La2Ag3Ni (Pmm2)

This crystal was modelled from La2Ag3Cu (Pmm2) by replacing Cu by Ni.

Structure relaxed by r2SCAN in our DFT code. Relaxed separately: the hybrid HSE06 (our DFT code), PBEsol (our DFT code) and the machine-learned potential PET-OMat-S.

Computing times, on virtual CPUs of a shared AMD EPYC server
Method | k-points | One run
r2SCAN (our DFT code) | 10×8×5 | 2.1 min on 1 CPU
r2SCAN (VASP) | 10×8×5 | not given
PBEsol (our DFT code) | 10×8×5 | 80 s on 1 CPU
MS0 (VASP) | 10×8×5 | not given
r2SCAN+rVV10 (our DFT code) | 10×8×5 | 2 min on 2 CPUs
HISS (our DFT code) | 8×7×4 | 3.3 min on 4 CPUs
HSE06 (our DFT code) | 8×7×4 | 3.2 min on 4 CPUs
PET-OMat-S | n/a | under 1 s on 1 CPU
PBEsol+DMFT (w2dynamics) | 10×8×4 | not given
One run is the wall time to compute the 6-atom cell from scratch, at fixed geometry with those k-points, plus any analysis of its bands, orbitals and charges, which differs between methods. DMFT's k-points and times are for primitive cells, which can have fewer atoms, and one run covers its bands and all the iterations of its loop.

The properties listed below are for a state with no moment on Ni. HSE06 tends to make a metal's bands too wide and its moments too large, so a GGA is often nearer to measurement. The density of states is a broadened average over interpolated bands, and can be 20% or more from the value at the Fermi level itself. The k-mesh alone can make changes of about 3% in the density of states, so its trend here is hardly resolved.

The crystal is orthorhombic (Pmm2). Its primitive cell in extended XYZ format, in Å:
6
Lattice="0 3.788 0 4.7256 0 0 0 0 -7.8845" pbc="T T T"
Ni 0 1.894 -2.428
Ag 0 1.894 -5.062
Ag 2.363 1.894 -1.303
Ag 2.363 1.894 -6.465
La 0 0 -0.166
La 2.363 0 -3.737

Formation energy (eV/atom): r2SCAN gives −0.241, HSE06 gives −0.247, PBEsol gives −0.224, PET-OMat-S gives −0.269
Volume per atom (Å³): r2SCAN gives 23.52, HSE06 gives 24.00, PBEsol gives 22.46, PET-OMat-S gives 23.98
Density of states at E_F (states/eV per atom): r2SCAN gives 0.76, HSE06 gives 0.61, PBEsol gives 0.77

It has no band gap in r2SCAN. It has none in HISS or HSE06 either. Dynamical mean-field theory (PBEsol+DMFT in w2dynamics; U = 8.5 eV and J = 0.93 eV on Ni d; no 4f states) describes the paramagnet at 600 K. Such results depend on U and J. The paramagnet is a Fermi liquid. It has a mass enhancement of 1.1 and no large unscreened d moment.

At 0 K, PET-OMat-S finds it unstable against strain.